Relaxed structures: InSe

The crystal structure of InSe was changed from P-6m2 to R3m, zinc blende or C2/m. The composition was held, and the atoms and the lattice relaxed within each structure's symmetry.

InSe (F-43m), unstable to distortion according to a learned potential, relaxed in PBE+D3(BJ) (VASP):
{"group": "F-43m", "cell": {"a": 6.504}, "sites": [["In", "4a", 0, 0, 0], ["Se", "4d", 0.25, 0.25, 0.75]]}
